Relaxed structures: Ac2CrAlO6

In Ac2CrAlO6, every Ac atom was replaced by Y, La or Lu. Each began in the structure of Ac2CrAlO6, and the atoms and the lattice relaxed within its symmetry.

Ac2CrAlO6 (P4/mmm), spin-polarized, not the ground state, relaxed in PBEsol (our DFT code):
{"group": "P4/mmm", "cell": {"a": 5.472, "c": 3.888}, "sites": [["Ac", "2e", 0, 0.5, 0.5], ["Al", "1a", 0, 0, 0], ["Cr", "1c", 0.5, 0.5, 0], ["O", "1b", 0, 0, 0.5], ["O", "1d", 0.5, 0.5, 0.5], ["O", "4j", 0.2457, 0.2457, 0]]}

Ac2CrAlO6 (P4/mmm), spin-polarized, not the ground state, relaxed in r2SCAN (our DFT code):
{"group": "P4/mmm", "cell": {"a": 5.507, "c": 3.915}, "sites": [["Ac", "2e", 0, 0.5, 0.5], ["Al", "1a", 0, 0, 0], ["Cr", "1c", 0.5, 0.5, 0], ["O", "1b", 0, 0, 0.5], ["O", "1d", 0.5, 0.5, 0.5], ["O", "4j", 0.2448, 0.2448, 0]]}

Ac2CrAlO6 (P4/mmm), spin-polarized, not the ground state, relaxed in AM05 (VASP):
{"group": "P4/mmm", "cell": {"a": 5.475, "c": 3.89}, "sites": [["Ac", "2e", 0, 0.5, 0.5], ["Al", "1a", 0, 0, 0], ["Cr", "1c", 0.5, 0.5, 0], ["O", "1b", 0, 0, 0.5], ["O", "1d", 0.5, 0.5, 0.5], ["O", "4j", 0.2456, 0.2456, 0]]}

Ac2CrAlO6 (P4/mmm), spin-polarized, not the ground state, relaxed in r2SCAN+rVV10 (our DFT code):
{"group": "P4/mmm", "cell": {"a": 5.492, "c": 3.904}, "sites": [["Ac", "2e", 0, 0.5, 0.5], ["Al", "1a", 0, 0, 0], ["Cr", "1c", 0.5, 0.5, 0], ["O", "1b", 0, 0, 0.5], ["O", "1d", 0.5, 0.5, 0.5], ["O", "4j", 0.2449, 0.2449, 0]]}

Y2CrAlO6 (P4/mmm), spin-polarized, not the ground state, unstable to distortion according to a learned potential, relaxed in PBEsol (our DFT code):
{"group": "P4/mmm", "cell": {"a": 5.257, "c": 3.736}, "sites": [["Al", "1a", 0, 0, 0], ["Cr", "1c", 0.5, 0.5, 0], ["O", "1b", 0, 0, 0.5], ["O", "1d", 0.5, 0.5, 0.5], ["O", "4j", 0.2457, 0.2457, 0], ["Y", "2e", 0, 0.5, 0.5]]}

Y2CrAlO6 (P4/mmm), spin-polarized, not the ground state, unstable to distortion according to a learned potential, relaxed in r2SCAN (our DFT code):
{"group": "P4/mmm", "cell": {"a": 5.278, "c": 3.753}, "sites": [["Al", "1a", 0, 0, 0], ["Cr", "1c", 0.5, 0.5, 0], ["O", "1b", 0, 0, 0.5], ["O", "1d", 0.5, 0.5, 0.5], ["O", "4j", 0.2448, 0.2448, 0], ["Y", "2e", 0, 0.5, 0.5]]}

Y2CrAlO6 (P4/mmm), spin-polarized, not the ground state, unstable to distortion according to a learned potential, relaxed in AM05 (VASP):
{"group": "P4/mmm", "cell": {"a": 5.261, "c": 3.739}, "sites": [["Al", "1a", 0, 0, 0], ["Cr", "1c", 0.5, 0.5, 0], ["O", "1b", 0, 0, 0.5], ["O", "1d", 0.5, 0.5, 0.5], ["O", "4j", 0.2458, 0.2458, 0], ["Y", "2e", 0, 0.5, 0.5]]}

Y2CrAlO6 (P4/mmm), spin-polarized, not the ground state, unstable to distortion according to a learned potential, relaxed in r2SCAN+rVV10 (our DFT code):
{"group": "P4/mmm", "cell": {"a": 5.265, "c": 3.744}, "sites": [["Al", "1a", 0, 0, 0], ["Cr", "1c", 0.5, 0.5, 0], ["O", "1b", 0, 0, 0.5], ["O", "1d", 0.5, 0.5, 0.5], ["O", "4j", 0.2448, 0.2448, 0], ["Y", "2e", 0, 0.5, 0.5]]}

La2CrAlO6 (P4/mmm), spin-polarized, not the ground state, unstable to distortion according to a learned potential, relaxed in PBEsol (our DFT code):
{"group": "P4/mmm", "cell": {"a": 5.376, "c": 3.819}, "sites": [["Al", "1a", 0, 0, 0], ["Cr", "1c", 0.5, 0.5, 0], ["La", "2e", 0, 0.5, 0.5], ["O", "1b", 0, 0, 0.5], ["O", "1d", 0.5, 0.5, 0.5], ["O", "4j", 0.2459, 0.2459, 0]]}

La2CrAlO6 (P4/mmm), spin-polarized, not the ground state, unstable to distortion according to a learned potential, relaxed in AM05 (VASP):
{"group": "P4/mmm", "cell": {"a": 5.379, "c": 3.821}, "sites": [["Al", "1a", 0, 0, 0], ["Cr", "1c", 0.5, 0.5, 0], ["La", "2e", 0, 0.5, 0.5], ["O", "1b", 0, 0, 0.5], ["O", "1d", 0.5, 0.5, 0.5], ["O", "4j", 0.2459, 0.2459, 0]]}

La2CrAlO6 (P4/mmm), spin-polarized, not the ground state, unstable to distortion according to a learned potential, relaxed in r2SCAN+rVV10 (our DFT code):
{"group": "P4/mmm", "cell": {"a": 5.395, "c": 3.835}, "sites": [["Al", "1a", 0, 0, 0], ["Cr", "1c", 0.5, 0.5, 0], ["La", "2e", 0, 0.5, 0.5], ["O", "1b", 0, 0, 0.5], ["O", "1d", 0.5, 0.5, 0.5], ["O", "4j", 0.2449, 0.2449, 0]]}

Lu2CrAlO6 (P4/mmm), spin-polarized, not the ground state, unstable to distortion according to a learned potential, relaxed in PBEsol (our DFT code):
{"group": "P4/mmm", "cell": {"a": 5.229, "c": 3.717}, "sites": [["Al", "1a", 0, 0, 0], ["Cr", "1c", 0.5, 0.5, 0], ["Lu", "2e", 0, 0.5, 0.5], ["O", "1b", 0, 0, 0.5], ["O", "1d", 0.5, 0.5, 0.5], ["O", "4j", 0.2456, 0.2456, 0]]}

Lu2CrAlO6 (P4/mmm), spin-polarized, not the ground state, unstable to distortion according to a learned potential, relaxed in r2SCAN (our DFT code):
{"group": "P4/mmm", "cell": {"a": 5.243, "c": 3.73}, "sites": [["Al", "1a", 0, 0, 0], ["Cr", "1c", 0.5, 0.5, 0], ["Lu", "2e", 0, 0.5, 0.5], ["O", "1b", 0, 0, 0.5], ["O", "1d", 0.5, 0.5, 0.5], ["O", "4j", 0.2447, 0.2447, 0]]}

Lu2CrAlO6 (P4/mmm), spin-polarized, not the ground state, unstable to distortion according to a learned potential, relaxed in AM05 (VASP):
{"group": "P4/mmm", "cell": {"a": 5.236, "c": 3.722}, "sites": [["Al", "1a", 0, 0, 0], ["Cr", "1c", 0.5, 0.5, 0], ["Lu", "2e", 0, 0.5, 0.5], ["O", "1b", 0, 0, 0.5], ["O", "1d", 0.5, 0.5, 0.5], ["O", "4j", 0.2456, 0.2456, 0]]}

Lu2CrAlO6 (P4/mmm), spin-polarized, not the ground state, unstable to distortion according to a learned potential, relaxed in r2SCAN+rVV10 (our DFT code):
{"group": "P4/mmm", "cell": {"a": 5.23, "c": 3.72}, "sites": [["Al", "1a", 0, 0, 0], ["Cr", "1c", 0.5, 0.5, 0], ["Lu", "2e", 0, 0.5, 0.5], ["O", "1b", 0, 0, 0.5], ["O", "1d", 0.5, 0.5, 0.5], ["O", "4j", 0.2448, 0.2448, 0]]}

La2CrAlO6 (P4/mmm), held on the lattice of Ac2CrAlO6, spin-polarized, relaxed in HSE06 (our DFT code):
{"group": "P4/mmm", "cell": {"a": 5.489, "c": 3.901}, "sites": [["Al", "1a", 0, 0, 0], ["Cr", "1c", 0.5, 0.5, 0], ["La", "2e", 0, 0.5, 0.5], ["O", "1b", 0, 0, 0.5], ["O", "1d", 0.5, 0.5, 0.5], ["O", "4j", 0.2453, 0.2453, 0]]}

La2CrAlO6 (P4/mmm), held on the lattice of Ac2CrAlO6, spin-polarized, relaxed in PBEsol (our DFT code):
{"group": "P4/mmm", "cell": {"a": 5.472, "c": 3.888}, "sites": [["Al", "1a", 0, 0, 0], ["Cr", "1c", 0.5, 0.5, 0], ["La", "2e", 0, 0.5, 0.5], ["O", "1b", 0, 0, 0.5], ["O", "1d", 0.5, 0.5, 0.5], ["O", "4j", 0.246, 0.246, 0]]}

La2CrAlO6 (P4/mmm), held on the lattice of Ac2CrAlO6, spin-polarized, relaxed in r2SCAN (our DFT code):
{"group": "P4/mmm", "cell": {"a": 5.507, "c": 3.915}, "sites": [["Al", "1a", 0, 0, 0], ["Cr", "1c", 0.5, 0.5, 0], ["La", "2e", 0, 0.5, 0.5], ["O", "1b", 0, 0, 0.5], ["O", "1d", 0.5, 0.5, 0.5], ["O", "4j", 0.245, 0.245, 0]]}

La2CrAlO6 (P4/mmm), held on the lattice of Ac2CrAlO6, spin-polarized, relaxed in AM05 (VASP):
{"group": "P4/mmm", "cell": {"a": 5.475, "c": 3.89}, "sites": [["Al", "1a", 0, 0, 0], ["Cr", "1c", 0.5, 0.5, 0], ["La", "2e", 0, 0.5, 0.5], ["O", "1b", 0, 0, 0.5], ["O", "1d", 0.5, 0.5, 0.5], ["O", "4j", 0.246, 0.246, 0]]}

La2CrAlO6 (P4/mmm), held on the lattice of Ac2CrAlO6, spin-polarized, relaxed in r2SCAN+rVV10 (our DFT code):
{"group": "P4/mmm", "cell": {"a": 5.492, "c": 3.904}, "sites": [["Al", "1a", 0, 0, 0], ["Cr", "1c", 0.5, 0.5, 0], ["La", "2e", 0, 0.5, 0.5], ["O", "1b", 0, 0, 0.5], ["O", "1d", 0.5, 0.5, 0.5], ["O", "4j", 0.245, 0.245, 0]]}
